Computed properties of Sr3MgCo2O6 (C2)

This crystal was modelled from BaZnO2 (P3121) by replacing Zn by Mg, then replacing Ba by Sr, then replacing 66.7% of the Mg by Co in an ordered pattern.

Our DFT code relaxed the cell in r2SCAN, with our DFT code's soft PAW datasets, plane waves to 500 eV, Gaussian smearing of 0.1 eV. That geometry also served for G0W0@r2SCAN (VASP). A copy was also relaxed with PBEsol (our DFT code).

Computing times, on virtual CPUs of a shared AMD EPYC server
Method | k-points | One run
r2SCAN (our DFT code) | 7×7×5 | 4.5 min on 2 CPUs
PBEsol (our DFT code) | 7×7×5 | 4.5 min on 1 CPU
r2SCAN+rVV10 (our DFT code) | 7×7×5 | 3.1 min on 2 CPUs
HSE06 (our DFT code) | 4×4×3 | 4.4 min on 2 CPUs
G0W0@r2SCAN (VASP) | 3×3×2 | not given
evGW@r2SCAN (VASP) | 2×2×2 | not given
PBEsol+DMFT (w2dynamics) | 8×8×6 | not given
One run is the wall time to compute the 12-atom cell from scratch, at fixed geometry with those k-points, plus any analysis of its bands, orbitals and charges, which differs between methods. Semilocal runs correct the energies, forces and stresses of HSE06 (our DFT code) for a coarse k-mesh, and a single run's time leaves them out. DMFT's k-points and times are for primitive cells, which can have fewer atoms, and one run covers its bands and all the iterations of its loop.

The G0W0@r2SCAN gap is rough, as its basis and k-mesh aren't fully converged. Bulk Sr3MgCo2O6 was computed with parallel spins. At its relaxed geometry under PBEsol, the lower of two antiparallel starts ends about 20 meV per magnetic atom lower, so the moment, gap and stability given are not the ground state's.

Monoclinic, C2 (No. 5), with a = 9.828 Å, b = 5.661 Å, c = 6.537 Å, β = 90.1°
O 4c (0.159, 0.259, 0.109), 4c (0.205, 0.102, 0.543), 4c (0.451, 0.130, 0.219)
Mg 2a (0, 0.412, 0)
Co 4c (0.299, 0.300, 0.324)
Sr 2b (0, 0.349, 1/2), 4c (0.176, 0.829, 0.179)

At 0 K, r2SCAN finds no imaginary vibration at the zone centre. Its r2SCAN energy of mixing from SrMgO2 and SrCoO2 in the P3121 structure is −4 meV/atom.

Property | r2SCAN | G0W0@r2SCAN | PBEsol
Band gap (eV) | 0.67 | 1.61 | 0.07
Formation energy (eV/atom) | −2.295 | n/a | −2.012
Spin moment per atom (μB) | 0.50 | n/a | 0.50
Volume per atom (Å³) | 15.15 | n/a | 14.69

In r2SCAN the valence edge is mainly Co d. evGW@r2SCAN tends to overestimate gaps. The self-consistent evGW@r2SCAN in the program VASP gives a band gap of 2.59 eV. The hybrid HSE06 in our DFT code disagrees on the band gap, giving 2.63 eV. Dynamical mean-field theory (PBEsol+DMFT in w2dynamics; U = 8.1 eV and J = 0.88 eV on Co d; a static U of 8 eV on O p) describes the paramagnet at 600 K. Such results depend on U and J, and a gap is typically 0.6 eV off. The paramagnet is an insulator, whose gap is set by a wide band with few states. It has a gap of about 2.9 eV and unscreened d moments of up to 2.8 μB.